Computed properties of MgCd2Zn3Te6 (Cm)

The starting structure is that of CdTe (F-43m), with 1/2 of the Cd replaced by Zn and 1/6 of the Cd replaced by Mg in one ordered arrangement.

Method
We optimised the atoms and lattice with plane-wave r2SCAN in VASP, keeping the symmetry. We then ran G0W0@r2SCAN (VASP) on the result. For comparison we relaxed it with PBEsol (VASP).

Computing times, on virtual CPUs of a shared Intel Xeon server
Method | k-points | One run
r2SCAN (VASP) | 6×6×6 | not given
r2SCAN (GPAW) | 6×6×6 | 37 min on 8 CPUs
PBEsol (VASP) | 6×6×6 | not given
mBJ (VASP) | 6×6×6 | not given
TM (VASP) | 6×6×6 | not given
HSE06 (VASP) | 3×3×3 | not given
r2SCANh (VASP) | 3×3×3 | not given
G0W0@r2SCAN (VASP) | 2×2×2 | not given
evGW0@r2SCAN (VASP) | 2×2×2 | not given
One run is the wall time to compute the 12-atom cell from scratch, at fixed geometry with those k-points, plus any analysis of its bands, orbitals and charges, which differs between methods.

The G0W0@r2SCAN gap is rough, as its basis and k-mesh aren't fully converged. Spin-orbit coupling is left out of the properties listed below, though the crystal holds Te.

Structure
data_MgCd2Zn3Te6
_symmetry_space_group_name_H-M 'Cm'
_symmetry_Int_Tables_number 8
_cell_length_a 14.907
_cell_length_b 4.461
_cell_length_c 12.632
_cell_angle_alpha 90
_cell_angle_beta 115.56
_cell_angle_gamma 90
loop_
_atom_site_label
_atom_site_fract_x
_atom_site_fract_y
_atom_site_fract_z
Mg1 0.335 0 0.6673
Zn1 0.9995 0 0.5007
Zn2 0.3329 0 0.1669
Zn3 0.6662 0 0.8327
Cd1 0.0013 0 0.9975
Cd2 0.669 0 0.3342
Te1 0.5039 0 0.624
Te2 0.8396 0 0.2903
Te3 0.4929 0 0.1267
Te4 0.1733 0 0.9564
Te5 0.8251 0 0.7891
Te6 0.1614 0 0.4642

Properties
Method | Band gap (eV) | Formation energy (eV/atom) | Volume per atom (Å³) | Harmonic-mean electron mass (m_e)
r2SCAN | 1.45 | −0.626 | 31.57 | 0.120
G0W0@r2SCAN | 2.08 | n/a | n/a | n/a
PBEsol | 0.92 | −0.443 | 30.86 | 0.087

In r2SCAN the gap is direct; the valence edge is mainly Te p; the conduction edge is mainly Zn s and Te s. The self-consistent evGW0@r2SCAN in the program VASP gives a band gap of 2.18 eV.

Stability
At 0 K, the machine-learned potential PET-OMat-S finds no imaginary vibration in a supercell of 48 atoms.